Relaxed structures: CuInTe2

The crystal structure of CuInTe2 was changed from I-42d to P-4m2 or P4/mmm. The composition was held, and the atoms and the lattice relaxed within each structure's symmetry.

CuInTe2 (P-4m2), relaxed in LDA (GPAW):
{"group": "P-4m2", "cell": {"a": 4.32, "c": 6.096}, "sites": [["Cu", "1a", 0, 0, 0], ["In", "1c", 0.5, 0.5, 0.5], ["Te", "2g", 0, 0.5, 0.2142]]}

CuInTe2 (P4/mmm), unstable to distortion according to a learned potential, relaxed in LDA (GPAW):
{"group": "P4/mmm", "cell": {"a": 4.074, "c": 5.696}, "sites": [["Cu", "1a", 0, 0, 0], ["In", "1d", 0.5, 0.5, 0.5], ["Te", "1b", 0, 0, 0.5], ["Te", "1c", 0.5, 0.5, 0]]}
